Relaxed structures: NbSeSH

A uniaxial stress strained NbSeSH along [11-20]. Positive strain is tensile. Indices refer to the conventional cell of the ordered crystal (R3m). The atoms and the rest of the lattice relaxed, so that the only stress is the imposed one.

NbSeSH (R3m), relaxed in HSE06+D3 (VASP):
{"group": "R3m", "cell": {"a": 3.343, "c": 19.37}, "sites": [["H", "3a", 0, 0, 0.3327], ["Nb", "3a", 0, 0, 0.0035], ["S", "3a", 0, 0, 0.752], ["Se", "3a", 0, 0, 0.5786]]}

NbSeSH (R3m), relaxed in rVV10 (our DFT code):
{"group": "R3m", "cell": {"a": 3.42, "c": 19.376}, "sites": [["H", "3a", 0, 0, 0.6674], ["Nb", "3a", 0, 0, 0.9962], ["S", "3a", 0, 0, 0.2461], ["Se", "3a", 0, 0, 0.4236]]}

NbSeSH (R3m), relaxed in r2SCAN+D3(BJ) (our DFT code):
{"group": "R3m", "cell": {"a": 3.371, "c": 19.263}, "sites": [["H", "3a", 0, 0, 0.6672], ["Nb", "3a", 0, 0, 0.9965], ["S", "3a", 0, 0, 0.247], ["Se", "3a", 0, 0, 0.4225]]}

NbSeSH (R3m), -1.5% uniaxial strain along [11-20], relaxed in HSE06+D3 (VASP):
{"group": "Cm", "cell": {"a": 5.814, "b": 3.293, "c": 6.744, "beta": 106.45}, "sites": [["H", "2a", 0.1681, 0.5, 0.0021], ["Nb", "2a", 0.4966, 0.5, 0.9896], ["S", "2a", 0.2487, 0, 0.7437], ["Se", "2a", 0.42, 0, 0.2645]]}

NbSeSH (R3m), -1.5% uniaxial strain along [11-20], relaxed in rVV10 (our DFT code):
{"group": "Cm", "cell": {"a": 5.95, "b": 3.369, "c": 6.764, "beta": 106.79}, "sites": [["H", "2a", 0.168, 0.5, 0.0024], ["Nb", "2a", 0.4961, 0.5, 0.9885], ["S", "2a", 0.247, 0, 0.738], ["Se", "2a", 0.4222, 0, 0.2709]]}

NbSeSH (R3m), -1.5% uniaxial strain along [11-20], relaxed in r2SCAN+D3(BJ) (our DFT code):
{"group": "Cm", "cell": {"a": 5.864, "b": 3.32, "c": 6.717, "beta": 106.68}, "sites": [["H", "2a", 0.1678, 0.5, 0.0018], ["Nb", "2a", 0.4966, 0.5, 0.9897], ["S", "2a", 0.2478, 0, 0.7407], ["Se", "2a", 0.4212, 0, 0.2678]]}

NbSeSH (R3m), -3% uniaxial strain along [11-20], relaxed in HSE06+D3 (VASP):
{"group": "Cm", "cell": {"a": 5.839, "b": 3.242, "c": 6.748, "beta": 106.31}, "sites": [["H", "2a", 0.1688, 0.5, 0.0022], ["Nb", "2a", 0.4965, 0.5, 0.9897], ["S", "2a", 0.2491, 0, 0.7432], ["Se", "2a", 0.4189, 0, 0.2649]]}

NbSeSH (R3m), -3% uniaxial strain along [11-20], relaxed in rVV10 (our DFT code):
{"group": "Cm", "cell": {"a": 5.978, "b": 3.317, "c": 6.774, "beta": 106.6}, "sites": [["H", "2a", 0.1687, 0.5, 0.0025], ["Nb", "2a", 0.4961, 0.5, 0.9885], ["S", "2a", 0.2478, 0, 0.7378], ["Se", "2a", 0.4208, 0, 0.271]]}

NbSeSH (R3m), -3% uniaxial strain along [11-20], relaxed in r2SCAN+D3(BJ) (our DFT code):
{"group": "Cm", "cell": {"a": 5.89, "b": 3.27, "c": 6.725, "beta": 106.51}, "sites": [["H", "2a", 0.1684, 0.5, 0.0019], ["Nb", "2a", 0.4966, 0.5, 0.9897], ["S", "2a", 0.2484, 0, 0.7404], ["Se", "2a", 0.4199, 0, 0.268]]}

NbSeSH (R3m), -4.5% uniaxial strain along [11-20], relaxed in HSE06+D3 (VASP):
{"group": "Cm", "cell": {"a": 5.864, "b": 3.192, "c": 6.756, "beta": 106.15}, "sites": [["H", "2a", 0.1698, 0.5, 0.0024], ["Nb", "2a", 0.4965, 0.5, 0.9896], ["S", "2a", 0.2495, 0, 0.7428], ["Se", "2a", 0.4175, 0, 0.2651]]}

NbSeSH (R3m), -4.5% uniaxial strain along [11-20], relaxed in rVV10 (our DFT code):
{"group": "Cm", "cell": {"a": 6.005, "b": 3.266, "c": 6.785, "beta": 106.42}, "sites": [["H", "2a", 0.1694, 0.5, 0.0026], ["Nb", "2a", 0.496, 0.5, 0.9886], ["S", "2a", 0.2484, 0, 0.7376], ["Se", "2a", 0.4195, 0, 0.2711]]}

NbSeSH (R3m), -4.5% uniaxial strain along [11-20], relaxed in r2SCAN+D3(BJ) (our DFT code):
{"group": "Cm", "cell": {"a": 5.917, "b": 3.219, "c": 6.732, "beta": 106.35}, "sites": [["H", "2a", 0.1691, 0.5, 0.0019], ["Nb", "2a", 0.4966, 0.5, 0.9897], ["S", "2a", 0.2489, 0, 0.74], ["Se", "2a", 0.4187, 0, 0.2682]]}

NbSeSH (R3m), -4.5% uniaxial strain along [11-20], other dimensions held, relaxed in HSE06+D3 (VASP):
{"group": "Cm", "cell": {"a": 5.79, "b": 3.192, "c": 6.735, "beta": 106.65}, "sites": [["H", "2a", 0.1698, 0.5, 0.0027], ["Nb", "2a", 0.4962, 0.5, 0.9895], ["S", "2a", 0.2457, 0, 0.7405], ["Se", "2a", 0.4215, 0, 0.2673]]}

NbSeSH (R3m), -4.5% uniaxial strain along [11-20], other dimensions held, relaxed in rVV10 (our DFT code):
{"group": "Cm", "cell": {"a": 5.923, "b": 3.266, "c": 6.754, "beta": 107.0}, "sites": [["H", "2a", 0.1696, 0.5, 0.0031], ["Nb", "2a", 0.4957, 0.5, 0.9884], ["S", "2a", 0.2441, 0, 0.7348], ["Se", "2a", 0.4239, 0, 0.2737]]}

NbSeSH (R3m), -4.5% uniaxial strain along [11-20], other dimensions held, relaxed in r2SCAN+D3(BJ) (our DFT code):
{"group": "Cm", "cell": {"a": 5.838, "b": 3.219, "c": 6.709, "beta": 106.86}, "sites": [["H", "2a", 0.1693, 0.5, 0.0024], ["Nb", "2a", 0.4963, 0.5, 0.9894], ["S", "2a", 0.245, 0, 0.7376], ["Se", "2a", 0.4227, 0, 0.2705]]}
